Relaxed structures from a DFT study of interstitial N in AlAs (F-43m)

They can include metastable forms and reference structures, such as a clean host or a free molecule. Learned potentials proposed many of the starting structures, and made any amorphous part.

A periodic cell (Al64As64N, charge -1), relaxed in r2SCAN:
129
Lattice="-11.3574 0 11.3574 0 11.3574 11.3574 -11.3574 11.3574 0" pbc="T T T"
Al -5.68 2.85 2.845
Al -14.177 11.359 2.833
As -12.762 12.791 4.249
As -4.248 4.268 4.26
As -7.098 7.098 4.253
As -9.937 9.938 4.26
Al -5.523 0.101 5.61
Al -8.532 2.842 5.689
Al -5.675 5.681 5.679
Al -14.172 8.512 5.672
Al -8.516 8.515 5.677
Al -11.351 11.368 5.676
Al -14.151 14.233 5.677
As -7.097 4.258 7.095
As -9.936 7.095 7.096
As -4.255 7.1 7.1
As -12.76 9.94 7.096
As -7.099 9.939 7.098
As -15.543 12.843 7.106
As -9.926 12.784 7.099
As -12.755 15.634 7.107
Al -5.704 2.804 8.511
Al -14.155 5.649 8.515
Al -8.518 5.672 8.519
Al -11.35 8.515 8.524
Al -5.678 8.517 8.521
Al -14.175 11.363 8.518
Al -8.513 11.361 8.524
Al -2.838 11.355 8.521
Al -11.34 14.207 8.524
Al -14.21 17.019 8.524
Al -11.379 19.855 8.549
Al -16.848 8.452 8.562
As -18.517 12.652 9.811
As -9.934 4.248 9.938
As -12.758 7.088 9.947
As -7.099 7.096 9.939
As -9.929 9.937 9.945
As -4.263 9.939 9.946
As -12.756 12.781 9.942
As -7.094 12.783 9.944
As -15.641 15.595 9.931
As -9.923 15.629 9.946
As -15.544 9.945 9.987
As -12.822 18.444 9.96
Al -17.048 5.712 11.339
Al -17.061 11.348 11.316
Al -19.862 14.125 11.292
Al -11.338 5.674 11.367
Al -14.149 8.519 11.387
Al -8.512 8.515 11.373
Al -11.343 11.361 11.371
Al -5.679 11.359 11.371
Al -0.059 11.363 11.404
Al -14.203 14.188 11.35
Al -8.513 14.206 11.365
Al -2.856 14.208 11.359
Al -17.045 17.02 11.364
Al -11.367 17.036 11.357
Al -14.232 19.861 11.386
As -18.476 15.571 12.736
As -12.779 4.261 12.775
As -15.608 7.105 12.771
As -9.925 7.087 12.788
As -18.461 9.939 12.767
As -12.748 9.937 12.802
As -7.091 9.937 12.794
As -21.297 12.775 12.771
As -15.64 12.768 12.752
As -9.923 12.785 12.79
As -4.259 12.785 12.789
As -12.79 15.615 12.773
As -7.086 15.634 12.772
As -15.662 18.455 12.809
As -9.932 18.461 12.761
As -12.8 21.281 12.794
Al -11.343 2.848 14.189
Al -14.192 5.686 14.195
Al -17.037 8.52 14.187
Al -11.332 8.514 14.215
Al -19.878 11.357 14.191
Al -14.206 11.36 14.18
Al -8.514 11.35 14.214
Al -17.04 14.197 14.183
Al -11.367 14.198 14.194
Al -19.841 17.021 14.2
Al -14.212 17.033 14.196
Al -8.523 17.04 14.185
Al -11.351 19.872 14.189
Al -17.093 19.851 14.271
As -12.775 7.098 15.621
As -15.619 9.939 15.61
As -9.947 9.954 15.611
As -18.457 12.777 15.614
As -12.806 12.791 15.603
As -7.095 12.791 15.629
As -21.292 15.615 15.61
As -15.649 15.635 15.616
As -9.933 15.617 15.605
As -12.765 18.447 15.602
As -15.561 21.29 15.579
As -18.585 18.504 15.682
Al -14.19 8.525 17.038
Al -17.035 11.359 17.034
Al -11.369 11.376 17.017
Al -19.868 14.21 17.036
Al -14.219 14.21 17.023
Al -22.704 17.034 17.037
Al -11.354 17.03 17.028
Al -17.082 17.088 17.011
Al -8.62 8.727 17.285
As -17.891 21.036 18.166
As -10.013 12.844 18.44
As -12.774 15.608 18.439
As -15.53 18.387 18.438
As -12.771 9.94 18.459
As -15.617 12.78 18.458
As -18.45 15.629 18.458
As -21.343 18.43 18.478
N -19.705 21.288 18.656
Al -8.748 11.25 19.788
Al -17.035 14.207 19.875
Al -11.386 14.218 19.879
Al -19.878 17.055 19.864
As -12.797 12.79 21.305
As -15.621 15.636 21.296
As -18.451 18.503 21.262
As -21.412 21.297 21.377
Al -19.893 19.902 22.691

A periodic cell (Al64As64N, charge +1), relaxed in r2SCAN:
129
Lattice="-11.3574 0 11.3574 0 11.3574 11.3574 -11.3574 11.3574 0" pbc="T T T"
Al -2.819 0.035 2.846
Al -5.675 2.843 2.842
Al -2.833 5.667 2.842
Al -8.519 11.284 2.847
Al -5.668 8.485 2.853
As -4.256 4.259 4.264
As -7.101 7.082 4.27
As -9.954 9.913 4.28
As -12.747 12.815 4.261
Al -5.675 0.036 5.7
Al -11.357 5.676 5.682
Al -5.678 5.667 5.687
Al -14.194 8.528 5.682
Al -8.52 8.498 5.689
Al -2.821 8.472 5.7
Al -5.649 11.291 5.723
Al -11.356 11.372 5.681
Al -14.188 14.21 5.689
As -7.104 4.254 7.107
As -9.946 7.092 7.113
As -4.264 7.077 7.118
As -7.113 9.921 7.118
As -12.778 9.952 7.099
As -15.617 12.815 7.13
As -9.936 12.815 7.072
As -12.775 15.638 7.099
Al -14.197 5.676 8.521
Al -8.509 5.679 8.519
Al -11.36 8.53 8.517
Al -5.668 8.521 8.52
Al -2.834 11.345 8.517
Al -14.197 11.372 8.521
Al -8.522 11.392 8.5
Al -11.365 14.21 8.512
Al -5.675 14.189 8.519
Al -8.517 17.024 8.513
Al -11.373 19.828 8.504
Al -5.688 2.87 8.556
Al -14.253 17.014 8.577
As -9.941 4.262 9.938
As -12.767 7.092 9.931
As -7.14 7.162 9.911
As -15.599 9.915 9.924
As -4.257 9.941 9.94
As -9.967 9.997 9.909
As -18.432 12.678 9.885
As -12.805 12.814 9.942
As -7.098 12.782 9.938
As -9.941 15.617 9.936
As -12.793 18.433 9.946
As -15.768 15.671 10.092
Al -8.704 2.589 11.186
Al -8.553 8.587 11.324
Al -0.043 11.291 11.332
Al -11.361 5.68 11.368
Al -14.189 8.498 11.358
Al -2.836 8.52 11.352
Al -17.033 11.285 11.36
Al -11.376 11.392 11.355
Al -5.679 11.36 11.358
Al -14.23 14.227 11.37
Al -8.519 14.201 11.356
Al -2.838 14.19 11.357
Al -11.363 17.022 11.362
Al -5.675 17.025 11.357
Al -8.528 19.843 11.35
Al -5.857 5.898 11.546
As -9.97 7.165 12.734
As -12.771 4.253 12.773
As -15.608 7.082 12.778
As -18.456 9.891 12.781
As -12.758 9.922 12.763
As -7.098 9.944 12.779
As -21.358 12.668 12.805
As -15.552 12.672 12.758
As -9.937 12.783 12.778
As -4.258 12.78 12.777
As -18.455 14.851 12.788
As -12.782 15.608 12.789
As -7.098 15.616 12.779
N -18.451 16.64 12.781
As -9.945 18.439 12.782
As -15.585 18.522 12.825
As -12.795 21.28 12.795
Al -8.334 5.901 14.011
Al -11.323 2.868 14.187
Al -11.358 8.522 14.209
Al -14.152 11.29 14.229
Al -8.519 11.361 14.198
Al -11.356 14.188 14.204
Al -14.193 17.038 14.192
Al -8.521 17.024 14.203
Al -17.001 19.945 14.236
Al -11.364 19.857 14.2
Al -16.846 13.946 14.384
As -21.141 15.669 15.463
As -12.759 7.077 15.613
As -15.598 9.892 15.636
As -9.938 9.943 15.619
As -12.775 12.766 15.625
As -7.098 12.782 15.615
As -15.606 15.618 15.627
As -9.942 15.609 15.626
As -12.785 18.45 15.626
As -18.413 18.521 15.649
As -15.587 21.356 15.649
As -18.477 12.675 15.68
Al -8.526 8.524 17.041
Al -11.359 11.345 17.044
Al -19.865 14.227 17.004
Al -14.185 14.185 17.05
Al -8.519 14.189 17.039
Al -22.655 17.015 16.978
Al -17.043 17.038 17.04
As -21.288 18.434 18.44
As -15.608 18.449 18.448
As -18.44 21.282 18.444
As -12.776 9.918 18.46
As -15.611 12.767 18.459
As -9.941 12.77 18.459
As -18.447 15.61 18.451
As -12.775 15.615 18.461
Al -8.546 11.295 19.84
Al -11.363 14.188 19.872
Al -17.033 19.856 19.871
As -12.777 12.77 21.293
As -15.612 15.609 21.293
As -18.453 18.439 21.29
As -21.312 21.251 21.282

A periodic cell (Al64As64N, charge -2, atomic moments summing to 0.5 μB), relaxed in r2SCAN:
129
Lattice="-11.3574 0 11.3574 0 11.3574 11.3574 -11.3574 11.3574 0" pbc="T T T"
Al -5.67 5.655 0.053
Al -8.53 8.529 0.054
Al -5.678 8.511 2.837
As -4.253 4.249 4.252
As -7.101 7.091 4.262
As -9.945 9.938 4.252
As -12.777 12.776 4.257
Al -5.666 0.047 5.669
Al -5.674 5.667 5.675
Al -0.053 5.655 5.671
Al -14.143 8.529 5.667
Al -8.523 8.517 5.674
Al -2.836 8.511 5.679
Al -11.365 11.351 5.687
Al -8.539 14.133 5.656
Al -14.198 14.187 5.691
As -7.097 4.256 7.1
As -9.934 7.092 7.096
As -4.262 7.091 7.102
As -7.098 9.934 7.099
As -12.766 9.953 7.109
As -15.597 12.782 7.107
As -9.959 12.756 7.104
As -12.792 15.589 7.106
Al -8.528 0.047 8.531
Al -14.144 5.656 8.527
Al -8.521 5.668 8.523
Al -11.359 8.511 8.519
Al -5.674 8.517 8.523
Al -0.053 8.527 8.531
Al -8.523 11.351 8.524
Al -5.658 14.134 8.541
Al -17.034 14.185 8.521
Al -11.335 14.212 8.545
Al -14.194 17.027 8.522
Al -14.251 11.298 8.561
As -15.731 9.816 9.823
As -9.944 4.25 9.944
As -7.095 7.092 9.936
As -9.944 9.935 9.946
As -4.252 9.939 9.945
As -12.787 12.758 9.931
As -15.613 15.609 9.941
As -9.876 15.665 9.876
As -12.768 7.101 9.953
As -18.448 12.782 9.958
As -7.104 12.756 9.96
As -12.792 18.449 9.956
Al -14.246 8.557 11.307
Al -16.992 11.298 11.303
Al -8.546 14.212 11.337
Al -11.324 17.023 11.325
Al -11.359 5.689 11.36
Al -8.518 8.511 11.361
Al -11.372 11.357 11.375
Al -5.687 11.351 11.366
Al -19.863 14.187 11.356
Al -14.193 14.178 11.361
Al -2.843 14.199 11.354
Al -17.033 17.026 11.361
Al -14.192 19.864 11.362
As -12.777 4.257 12.777
As -15.601 7.101 12.786
As -9.953 7.101 12.769
As -12.776 9.909 12.778
As -18.444 9.953 12.788
As -7.108 9.952 12.767
As -21.297 12.776 12.777
As -15.623 12.758 12.767
As -9.928 12.758 12.79
As -4.257 12.776 12.778
As -18.448 15.589 12.763
As -12.777 15.611 12.778
As -7.106 15.59 12.792
As -15.598 18.449 12.762
As -9.954 18.449 12.793
As -12.777 21.297 12.777
Al -8.526 5.655 14.143
Al -5.666 8.528 14.144
Al -14.195 5.689 14.195
Al -11.306 8.556 14.248
Al -19.867 11.351 14.189
Al -14.179 11.357 14.182
Al -22.711 14.199 14.201
Al -17.007 14.212 14.219
Al -11.361 14.177 14.194
Al -5.692 14.186 14.199
Al -14.231 17.022 14.232
Al -8.521 17.026 14.196
Al -11.362 19.864 14.193
Al -14.203 22.707 14.203
Al -8.559 11.296 14.255
As -18.45 18.444 15.422
As -12.786 7.1 15.601
As -15.609 9.935 15.61
As -18.45 12.756 15.594
As -12.765 12.758 15.627
As -7.105 12.78 15.6
As -21.292 15.615 15.62
As -9.94 15.607 15.615
As -12.762 18.449 15.6
As -15.618 21.286 15.618
As -9.822 9.813 15.734
As -15.68 15.665 15.681
Al -11.3 11.296 16.996
Al -17.031 11.351 17.031
Al -14.218 14.213 17.01
Al -8.518 14.185 17.036
Al -11.359 17.026 17.034
Al -17.377 17.393 17.376
Al -19.562 19.567 17.35
As -12.788 9.952 18.446
As -9.954 12.781 18.45
As -12.762 15.59 18.45
As -15.423 18.445 18.449
As -15.596 12.756 18.451
As -18.456 15.408 18.456
As -21.489 18.444 18.462
N -18.456 18.478 18.455
As -18.455 21.482 18.457
Al -19.535 17.393 19.533
Al -17.35 19.566 19.561
Al -14.189 11.352 19.868
Al -11.355 14.187 19.863
As -12.776 12.776 21.297
As -15.62 15.615 21.292
As -21.294 21.286 21.294
As -18.463 18.445 21.49
Al -22.708 22.707 22.709

A periodic cell (Al64As64N, atomic moments summing to 0.5 μB), relaxed in r2SCAN:
129
Lattice="-11.3574 0 11.3574 0 11.3574 11.3574 -11.3574 11.3574 0" pbc="T T T"
Al -2.813 0.035 2.848
Al -5.672 2.84 2.841
Al -2.825 5.663 2.837
Al -5.669 8.489 2.845
Al -8.521 11.295 2.846
As -4.25 4.255 4.262
As -7.098 7.082 4.266
As -9.952 9.91 4.276
As -12.74 12.819 4.258
Al -5.67 0.033 5.701
Al -8.518 2.834 5.683
Al -5.675 5.666 5.686
Al -14.191 8.525 5.684
Al -8.521 8.495 5.689
Al -2.819 8.471 5.688
Al -5.66 11.277 5.727
Al -11.354 11.368 5.679
Al -14.183 14.204 5.69
As -7.1 4.253 7.108
As -9.945 7.085 7.111
As -4.256 7.077 7.112
As -7.111 9.91 7.125
As -12.776 9.952 7.1
As -15.617 12.816 7.131
As -9.933 12.816 7.066
As -12.774 15.639 7.098
Al -14.194 5.677 8.516
Al -8.507 5.679 8.525
Al -11.36 8.524 8.515
Al -5.671 8.513 8.518
Al -14.198 11.368 8.521
Al -8.522 11.389 8.496
Al -11.366 14.203 8.508
Al -8.514 17.021 8.507
Al -11.364 19.829 8.5
Al -17.046 14.224 8.567
Al -14.251 17.005 8.577
As -9.936 4.255 9.94
As -12.765 7.09 9.932
As -7.132 7.16 9.907
As -15.604 9.919 9.928
As -4.253 9.94 9.932
As -9.967 9.995 9.906
As -18.448 12.686 9.884
As -12.807 12.814 9.941
As -7.093 12.781 9.935
As -9.939 15.613 9.932
As -12.788 18.436 9.939
As -15.758 15.684 10.083
Al -8.678 2.6 11.217
Al -8.549 8.577 11.317
Al -8.522 19.848 11.349
Al -11.4 22.637 11.343
Al -14.187 2.833 11.353
Al -11.351 5.679 11.366
Al -14.189 8.501 11.355
Al -2.835 8.518 11.351
Al -17.035 11.309 11.358
Al -11.377 11.388 11.352
Al -5.673 11.357 11.356
Al -14.242 14.222 11.37
Al -8.518 14.197 11.353
Al -11.363 17.023 11.357
Al -5.672 17.024 11.353
Al -5.843 5.882 11.53
As -9.965 7.166 12.735
As -12.761 4.248 12.772
As -15.606 7.08 12.775
As -18.454 9.899 12.778
As -12.757 9.92 12.765
As -7.096 9.941 12.775
As -21.362 12.656 12.781
As -15.558 12.683 12.771
As -9.937 12.781 12.778
As -4.252 12.781 12.774
As -12.787 15.612 12.782
As -7.097 15.614 12.777
N -18.418 16.708 12.775
As -9.944 18.441 12.778
As -15.582 18.527 12.812
As -12.801 21.27 12.793
As -18.568 14.894 12.887
Al -8.31 5.905 13.998
Al -11.355 8.52 14.2
Al -14.158 11.297 14.212
Al -8.515 11.357 14.196
Al -22.655 14.218 14.183
Al -11.36 14.192 14.197
Al -14.206 17.037 14.186
Al -8.519 17.026 14.199
Al -16.993 19.94 14.232
Al -11.367 19.852 14.203
Al -16.901 13.949 14.353
As -21.136 15.686 15.462
As -12.754 7.075 15.61
As -15.598 9.893 15.63
As -9.939 9.944 15.618
As -12.78 12.771 15.618
As -7.098 12.781 15.617
As -15.626 15.609 15.608
As -9.94 15.609 15.619
As -12.789 18.441 15.625
As -18.411 18.532 15.649
As -15.581 21.354 15.649
As -18.457 12.651 15.692
Al -8.52 8.524 17.039
Al -11.36 11.353 17.039
Al -19.859 14.216 16.982
Al -14.2 14.191 17.035
Al -22.649 17.001 16.974
Al -17.045 17.037 17.028
Al -11.359 17.029 17.039
As -18.449 15.607 18.442
As -21.286 18.433 18.435
As -15.61 18.446 18.444
As -18.44 21.279 18.439
As -12.772 9.918 18.453
As -15.612 12.762 18.452
As -9.939 12.77 18.459
As -12.78 15.608 18.455
Al -19.887 22.657 19.84
Al -14.189 11.348 19.87
Al -17.031 14.19 19.868
Al -11.36 14.19 19.874
Al -17.031 19.858 19.869
As -12.77 12.761 21.293
As -15.608 15.608 21.288
As -18.452 18.438 21.287
As -21.306 21.253 21.278

A periodic cell (Al27As27N, charge -1), relaxed in r2SCAN:
55
Lattice="-8.5181 0 8.5181 0 8.5181 8.5181 -8.5181 8.5181 0" pbc="T T T"
Al -2.805 0.118 2.78
Al -2.853 5.668 2.843
Al -5.698 8.504 2.852
Al -8.536 11.337 2.853
As -4.274 4.253 4.27
As -7.124 7.083 4.269
As -9.918 9.961 4.279
Al -5.778 0.112 5.745
Al -8.546 2.859 5.705
Al -5.701 5.664 5.695
Al -8.588 8.448 5.713
Al -2.859 8.514 5.69
Al -11.377 11.343 5.692
Al -5.72 11.319 5.725
Al -8.542 14.156 5.679
As -7.111 4.258 7.13
As -9.988 6.957 7.072
As -4.271 7.085 7.112
As -7.133 9.86 7.131
As -12.791 9.954 7.143
As -9.952 12.755 7.118
Al -11.362 2.862 8.52
Al -11.352 8.445 8.471
Al -14.218 11.329 8.524
Al -8.537 11.306 8.532
Al -11.393 14.154 8.53
Al -5.694 14.173 8.522
Al -8.551 16.992 8.526
Al -8.48 5.715 8.586
Al -5.681 8.48 8.572
As -12.798 7.087 9.94
As -15.648 9.907 9.939
As -9.934 9.851 9.932
As -4.272 9.985 9.908
As -12.779 12.686 9.895
As -7.131 12.769 9.938
As -9.935 4.258 9.956
As -9.983 15.589 9.954
As -6.967 7.036 10.095
Al -11.339 11.314 11.34
Al -8.488 8.479 11.385
Al -5.699 11.359 11.364
Al -8.547 14.171 11.377
Al -14.08 13.984 11.497
N -12.834 14.277 12.728
As -9.954 7.086 12.793
As -12.796 9.933 12.786
As -7.155 9.988 12.795
As -15.683 12.697 12.81
As -9.928 12.729 12.773
As -12.547 16.123 13.043
Al -11.562 14.061 14.018
As -9.952 9.93 15.635
As -15.641 15.592 15.609
As -12.812 12.737 15.657

A periodic cell (Al27As27N, charge +1), relaxed in r2SCAN:
55
Lattice="-8.5181 0 8.5181 0 8.5181 8.5181 -8.5181 8.5181 0" pbc="T T T"
Al -2.892 5.714 2.899
Al -5.651 8.492 2.864
Al -8.539 11.35 2.903
As -4.283 4.217 4.209
As -7.175 7.138 4.174
As -9.978 9.918 4.268
Al -8.346 3.057 5.451
Al -5.872 5.54 5.46
Al -2.853 2.852 5.667
Al -0.023 5.702 5.688
Al -8.523 8.519 5.671
Al -5.695 11.369 5.682
N -7.178 4.384 6.091
As -4.4 7.023 6.987
As -9.919 7.07 7.085
As -12.762 9.911 7.08
As -7.121 9.949 7.082
As -9.96 12.784 7.081
As -7.151 4.169 7.864
Al -2.907 5.699 8.425
Al -11.343 2.875 8.482
Al -11.336 8.493 8.509
Al -5.701 8.5 8.461
Al -8.534 11.368 8.499
Al -14.032 11.126 8.73
Al -8.699 5.823 8.793
As -4.245 9.919 9.843
As -10.005 15.663 9.82
As -12.776 7.108 9.927
As -9.946 9.945 9.921
As -7.119 12.793 9.912
As -7.079 7.169 10.02
As -15.662 9.875 10.022
As -12.765 12.826 9.973
As -10.026 4.241 10.057
Al -8.579 14.253 11.242
Al -2.858 8.527 11.311
Al -5.659 11.336 11.257
Al -8.551 8.562 11.393
Al -11.362 11.324 11.356
Al -14.212 14.21 11.412
As -7.057 9.951 12.723
As -9.994 12.841 12.678
As -9.959 7.136 12.804
As -12.789 9.952 12.791
As -15.641 12.795 12.8
As -12.767 15.643 12.779
Al -5.699 8.516 14.183
Al -11.366 8.555 14.221
Al -11.373 14.191 14.187
As -9.82 10.116 15.554
As -12.792 12.797 15.605
As -15.625 15.637 15.611
Al -8.534 8.567 16.976
Al -14.209 14.208 17.028

A periodic cell (Al27As27N, atomic moments summing to 0.5 μB), relaxed in r2SCAN:
55
Lattice="-8.5181 0 8.5181 0 8.5181 8.5181 -8.5181 8.5181 0" pbc="T T T"
Al -2.635 0.138 2.67
Al -8.474 5.671 2.833
Al -2.866 5.689 2.836
As -4.277 4.26 4.253
As -7.083 7.109 4.258
As -9.896 9.989 4.274
Al -8.478 2.816 5.701
Al -2.909 2.795 5.677
Al -0.106 5.65 5.71
Al -5.676 5.682 5.687
Al -8.502 8.521 5.678
Al -2.863 8.537 5.684
Al -5.71 11.371 5.665
Al -11.135 5.532 5.792
As -12.895 9.83 6.976
As -7.078 4.261 7.116
As -4.271 7.113 7.11
As -7.119 9.966 7.111
As -10.054 12.76 7.12
As -9.895 7.125 7.155
Al -8.488 0.024 8.5
Al -8.507 5.664 8.538
Al -11.43 8.533 8.471
Al -5.701 8.525 8.512
Al -14.147 11.374 8.528
Al -8.578 11.37 8.511
Al -2.9 5.689 8.576
As -9.964 4.266 9.934
As -12.801 7.103 9.923
As -7.169 7.154 9.906
As -15.596 9.968 9.925
As -10.039 9.973 9.904
As -4.276 9.952 9.926
As -7.1 12.76 9.906
As -9.854 15.604 9.875
As -12.885 12.925 10.077
Al -8.515 2.857 11.336
Al -8.604 8.564 11.318
Al -14.197 8.537 11.35
Al -11.413 11.416 11.353
Al -5.697 11.36 11.359
Al -5.92 5.893 11.571
As -12.079 15.463 12.605
As -7.158 9.96 12.731
As -9.974 7.118 12.775
As -12.793 9.965 12.779
As -9.845 12.706 12.761
As -15.711 12.763 12.815
N -13.88 15.622 12.831
Al -5.89 8.354 14.039
As -9.945 9.95 15.62
As -12.791 12.8 15.588
As -15.701 15.579 15.626
Al -11.378 11.372 17.018
Al -14.219 14.211 17.018

A periodic cell (Al27As27N, charge +1), relaxed in HSE06:
55
Lattice="-8.5181 0 8.5181 0 8.5181 8.5181 -8.5181 8.5181 0" pbc="T T T"
Al -0.2 2.615 2.653
Al -5.685 2.86 2.836
Al -5.686 8.473 2.834
As -4.254 4.281 4.244
As -7.108 7.083 4.253
As -9.994 9.872 4.288
Al -5.646 0.111 5.707
Al -8.522 2.859 5.666
Al -2.81 2.902 5.672
Al -11.362 5.7 5.665
Al -5.682 5.673 5.675
Al -8.525 8.469 5.678
Al -2.817 8.501 5.705
Al -5.475 11.129 5.868
As -9.812 12.876 6.955
As -7.12 4.284 7.098
As -9.967 7.11 7.112
As -4.255 7.084 7.095
As -7.132 9.88 7.139
As -12.754 10.047 7.128
Al -11.361 2.844 8.517
Al -5.692 2.91 8.545
Al -14.209 5.704 8.518
Al -8.52 5.704 8.51
Al -5.649 8.498 8.533
Al -0.032 8.502 8.491
Al -11.363 8.572 8.511
Al -8.523 11.425 8.473
Al -11.361 14.175 8.51
As -9.951 4.29 9.926
As -12.764 7.118 9.91
As -7.156 7.18 9.91
As -15.59 9.882 9.886
As -4.266 9.96 9.935
As -9.979 10.052 9.896
As -7.094 12.795 9.921
As -9.948 15.603 9.922
As -12.915 12.876 10.059
Al -2.865 8.497 11.322
Al -8.565 8.626 11.307
Al -8.526 14.191 11.344
Al -11.369 5.705 11.355
Al -11.399 11.428 11.352
Al -5.867 5.916 11.54
As -9.966 7.182 12.713
As -12.727 9.873 12.735
As -7.106 9.969 12.765
As -15.619 12.035 12.788
As -9.951 12.801 12.779
N -15.614 13.813 12.776
As -12.763 15.7 12.826
Al -8.335 5.924 14
As -9.939 9.963 15.611
As -12.771 12.809 15.626
As -15.564 15.701 15.63

A periodic cell (Al27As27N, net moment 1 μB), relaxed in HSE06:
55
Lattice="-8.5181 0 8.5181 0 8.5181 8.5181 -8.5181 8.5181 0" pbc="T T T"
Al -0.175 2.628 2.695
Al -5.676 2.864 2.825
Al -5.687 8.501 2.833
As -4.246 4.275 4.247
As -7.1 7.082 4.25
As -10.008 9.85 4.267
Al -5.64 0.103 5.707
Al -8.521 2.864 5.668
Al -2.778 2.901 5.671
Al -5.671 5.675 5.675
Al -8.524 8.477 5.679
Al -2.824 8.505 5.691
Al -5.554 11.132 5.83
As -9.797 12.9 6.95
As -7.106 4.279 7.1
As -9.966 7.104 7.113
As -4.239 7.074 7.1
As -12.745 10.054 7.119
As -7.114 9.846 7.167
Al -14.207 5.705 8.508
Al -8.517 5.698 8.516
Al -5.654 8.474 8.536
Al -0.024 8.513 8.497
Al -11.362 8.572 8.51
Al -8.522 11.415 8.45
Al -11.348 14.143 8.502
Al -5.675 2.909 8.558
As -9.95 4.275 9.927
As -12.767 7.123 9.914
As -7.143 7.164 9.915
As -15.606 9.899 9.882
As -4.264 9.946 9.93
As -9.969 10.047 9.897
As -7.098 12.793 9.912
As -9.95 15.596 9.91
As -12.897 12.896 10.051
Al -2.863 8.483 11.325
Al -8.556 8.611 11.306
Al -11.406 11.423 11.344
Al -8.525 14.194 11.339
Al -11.362 5.703 11.351
Al -5.85 5.888 11.528
As -9.965 7.182 12.716
As -12.728 9.89 12.753
As -7.099 9.975 12.763
As -9.952 12.8 12.773
N -15.58 13.876 12.773
As -12.765 15.696 12.813
As -15.785 12.077 12.928
Al -8.309 5.934 13.983
Al -11.373 14.216 14.182
As -9.942 9.965 15.608
As -12.796 12.791 15.603
As -15.569 15.712 15.635
Al -11.373 11.367 17.025

A periodic cell (Al27As27N, charge -1), relaxed in HSE06:
55
Lattice="-8.5181 0 8.5181 0 8.5181 8.5181 -8.5181 8.5181 0" pbc="T T T"
Al -2.714 0.165 2.785
Al -5.696 2.834 2.865
Al -2.851 5.668 2.862
Al -5.694 8.502 2.861
As -4.269 4.245 4.289
As -7.1 7.071 4.287
As -9.88 9.993 4.314
Al -8.48 2.783 5.715
Al -11.165 5.613 5.679
Al -5.686 5.651 5.729
Al -8.502 8.503 5.716
Al -2.863 8.498 5.714
Al -11.406 11.302 5.72
Al -5.697 11.348 5.692
Al -8.597 14.134 5.745
As -12.849 9.775 6.999
As -7.073 4.205 7.148
As -7.094 9.936 7.148
As -9.879 7.074 7.169
As -4.257 7.066 7.155
As -10.042 12.746 7.173
Al -11.388 8.486 8.505
Al -14.138 11.261 8.519
Al -8.566 11.331 8.546
Al -5.705 14.198 8.5
Al -8.459 5.651 8.578
Al -5.674 8.498 8.56
Al -8.573 17.008 8.584
Al -11.462 14.123 8.66
As -15.628 9.915 9.948
As -4.261 9.991 9.922
As -7.098 12.751 9.93
As -9.945 4.255 9.952
As -12.8 7.077 9.95
As -7.074 7.094 9.985
As -9.995 9.911 9.951
As -12.964 12.767 10.046
As -9.951 15.58 9.974
Al -11.417 11.373 11.338
Al -8.54 8.511 11.357
Al -17.023 11.356 11.365
Al -8.508 14.154 11.377
Al -14.315 14.38 11.701
As -12.196 15.358 12.417
As -9.955 7.088 12.808
As -12.787 9.926 12.797
As -7.12 9.929 12.774
As -15.695 12.729 12.837
As -9.855 12.653 12.779
N -13.951 15.461 13.15
Al -5.874 8.339 14.151
As -9.955 9.927 15.647
As -12.775 12.835 15.556
As -15.759 15.579 15.703
Al -11.38 11.407 16.999

A periodic cell (Al27As27N, charge -2, net moment 1 μB), relaxed in HSE06:
55
Lattice="-8.5181 0 8.5181 0 8.5181 8.5181 -8.5181 8.5181 0" pbc="T T T"
Al -0.001 0.004 0.002
Al -2.835 2.829 0.046
Al -5.684 5.698 0.042
Al -2.835 0.048 2.838
Al -0.047 2.829 2.837
Al -8.477 5.697 2.837
Al -5.696 8.473 2.822
As -4.259 4.26 4.262
As -7.108 7.116 4.281
As -9.923 9.923 4.279
Al -5.682 0.049 5.687
Al -8.474 2.831 5.685
Al -5.684 5.676 5.688
Al -0.041 5.695 5.686
Al -2.822 8.473 5.699
Al -11.356 11.345 5.682
Al -8.562 8.472 5.769
As -10.054 6.946 6.982
As -7.112 4.276 7.115
As -4.28 7.117 7.113
As -12.757 9.923 7.116
As -7.089 9.943 7.093
As -9.939 12.785 7.1
Al -5.683 2.828 8.474
Al -2.834 5.696 8.48
Al -8.516 5.786 8.522
Al -11.264 8.472 8.476
Al -8.518 11.36 8.523
Al -5.769 8.47 8.572
As -12.77 12.776 9.756
As -9.925 4.276 9.925
As -12.756 7.116 9.928
As -15.615 9.948 9.941
As -4.276 9.925 9.926
As -7.096 12.787 9.942
As -9.94 15.624 9.943
As -9.948 9.946 9.954
As -6.976 6.941 10.066
Al -8.47 8.471 11.272
Al -11.352 5.675 11.354
Al -5.679 11.345 11.36
Al -11.694 11.728 11.692
Al -13.882 13.894 11.675
As -9.927 7.116 12.759
As -12.778 9.756 12.779
As -7.113 9.925 12.764
As -15.799 12.774 12.786
N -12.778 12.802 12.778
As -9.759 12.777 12.771
As -12.777 15.801 12.779
Al -13.863 11.728 13.861
Al -11.675 13.895 13.881
As -9.941 9.948 15.614
As -15.615 15.624 15.615
As -12.786 12.776 15.799
